Relaxed structures: Li2TiF6

In Li2TiF6, one Ti atom in 4 was replaced by Fe or Bi. All runs used one cell of 36 atoms, in which the atoms and the lattice relaxed.

Li2TiF6 (P42/mnm), relaxed in r2SCAN:
{"group": "P4_2/mnm", "cell": {"a": 4.623, "c": 8.877}, "sites": [["F", "4f", 0.2126, 0.7874, 0.5], ["F", "8j", 0.1944, 0.8056, 0.1548], ["Li", "4e", 0, 0, 0.3384], ["Ti", "2a", 0, 0, 0]]}

Li2TiF6 (P42/mnm), relaxed in r2SCAN+rVV10:
{"group": "P4_2/mnm", "cell": {"a": 4.595, "c": 8.822}, "sites": [["F", "4f", 0.2114, 0.7886, 0.5], ["F", "8j", 0.1953, 0.8047, 0.1558], ["Li", "4e", 0, 0, 0.3381], ["Ti", "2a", 0, 0, 0]]}

Fe substituting for Ti in Li2TiF6 (P42/mnm), 1 in 4, spin-polarized, relaxed in r2SCAN:
{"group": "Immm", "cell": {"a": 6.546, "b": 6.559, "c": 17.619}, "sites": [["F", "4e", 0.2063, 0.5, 0.5], ["F", "4f", 0.2118, 0.5, 0], ["F", "8l", 0, 0.1874, 0.0742], ["F", "8l", 0, 0.1927, 0.4218], ["F", "8l", 0, 0.2131, 0.2496], ["F", "8m", 0.1927, 0.5, 0.1711], ["F", "8m", 0.1956, 0.5, 0.327], ["Fe", "2a", 0, 0, 0], ["Li", "4i", 0, 0, 0.1694], ["Li", "4i", 0, 0, 0.3312], ["Li", "4j", 0, 0.5, 0.0792], ["Li", "4j", 0, 0.5, 0.4225], ["Ti", "2c", 0, 0, 0.5], ["Ti", "4j", 0, 0.5, 0.2501]]}

Fe substituting for Ti in Li2TiF6 (P42/mnm), 1 in 4, spin-polarized, relaxed in PBE:
{"group": "Immm", "cell": {"a": 6.678, "b": 6.713, "c": 17.982}, "sites": [["F", "4e", 0.2063, 0.5, 0.5], ["F", "4f", 0.2141, 0.5, 0], ["F", "8l", 0, 0.185, 0.0733], ["F", "8l", 0, 0.1899, 0.4229], ["F", "8l", 0, 0.2166, 0.2495], ["F", "8m", 0.1907, 0.5, 0.1719], ["F", "8m", 0.1939, 0.5, 0.3256], ["Fe", "2a", 0, 0, 0], ["Li", "4i", 0, 0, 0.1703], ["Li", "4i", 0, 0, 0.3314], ["Li", "4j", 0, 0.5, 0.079], ["Li", "4j", 0, 0.5, 0.4233], ["Ti", "2c", 0, 0, 0.5], ["Ti", "4j", 0, 0.5, 0.2499]]}

Fe substituting for Ti in Li2TiF6 (P42/mnm), 1 in 4, spin-polarized, relaxed in r2SCAN+rVV10:
{"group": "Immm", "cell": {"a": 6.51, "b": 6.513, "c": 17.512}, "sites": [["F", "4e", 0.2058, 0.5, 0.5], ["F", "4f", 0.2108, 0.5, 0], ["F", "8l", 0, 0.1885, 0.0747], ["F", "8l", 0, 0.1937, 0.4213], ["F", "8l", 0, 0.2117, 0.2495], ["F", "8m", 0.1936, 0.5, 0.1708], ["F", "8m", 0.1963, 0.5, 0.3275], ["Fe", "2a", 0, 0, 0], ["Li", "4i", 0, 0, 0.169], ["Li", "4i", 0, 0, 0.3312], ["Li", "4j", 0, 0.5, 0.0794], ["Li", "4j", 0, 0.5, 0.4221], ["Ti", "2c", 0, 0, 0.5], ["Ti", "4j", 0, 0.5, 0.2502]]}

Bi substituting for Ti in Li2TiF6 (P42/mnm), 1 in 4, spin-polarized, relaxed in r2SCAN:
{"group": "Immm", "cell": {"a": 6.579, "b": 6.66, "c": 18.091}, "sites": [["Bi", "2a", 0, 0, 0], ["F", "4g", 0, 0.316, 0], ["F", "4h", 0, 0.2851, 0.5], ["F", "8l", 0, 0.3066, 0.3238], ["F", "8l", 0, 0.3085, 0.1729], ["F", "8m", 0.1911, 0, 0.4233], ["F", "8m", 0.208, 0, 0.0904], ["F", "8m", 0.2134, 0, 0.2524], ["Li", "4i", 0, 0, 0.1753], ["Li", "4i", 0, 0, 0.3316], ["Li", "4j", 0, 0.5, 0.0839], ["Li", "4j", 0, 0.5, 0.4153], ["Ti", "2c", 0, 0, 0.5], ["Ti", "4j", 0, 0.5, 0.249]]}

Bi substituting for Ti in Li2TiF6 (P42/mnm), 1 in 4, spin-polarized, relaxed in PBE:
{"group": "Immm", "cell": {"a": 6.709, "b": 6.816, "c": 18.462}, "sites": [["Bi", "2a", 0, 0, 0], ["F", "4g", 0, 0.3138, 0], ["F", "4h", 0, 0.2808, 0.5], ["F", "8l", 0, 0.3095, 0.3225], ["F", "8l", 0, 0.3111, 0.1736], ["F", "8m", 0.1891, 0, 0.4242], ["F", "8m", 0.2073, 0, 0.0895], ["F", "8m", 0.2158, 0, 0.2525], ["Li", "4i", 0, 0, 0.1758], ["Li", "4i", 0, 0, 0.3316], ["Li", "4j", 0, 0.5, 0.0831], ["Li", "4j", 0, 0.5, 0.4148], ["Ti", "2c", 0, 0, 0.5], ["Ti", "4j", 0, 0.5, 0.2486]]}

Bi substituting for Ti in Li2TiF6 (P42/mnm), 1 in 4, spin-polarized, relaxed in r2SCAN+rVV10:
{"group": "Immm", "cell": {"a": 6.54, "b": 6.617, "c": 17.978}, "sites": [["Bi", "2a", 0, 0, 0], ["F", "4g", 0, 0.3171, 0], ["F", "4h", 0, 0.2866, 0.5], ["F", "8l", 0, 0.3055, 0.3244], ["F", "8l", 0, 0.3075, 0.1725], ["F", "8m", 0.192, 0, 0.4228], ["F", "8m", 0.2086, 0, 0.091], ["F", "8m", 0.2123, 0, 0.2524], ["Li", "4i", 0, 0, 0.1752], ["Li", "4i", 0, 0, 0.3318], ["Li", "4j", 0, 0.5, 0.0842], ["Li", "4j", 0, 0.5, 0.4153], ["Ti", "2c", 0, 0, 0.5], ["Ti", "4j", 0, 0.5, 0.2492]]}
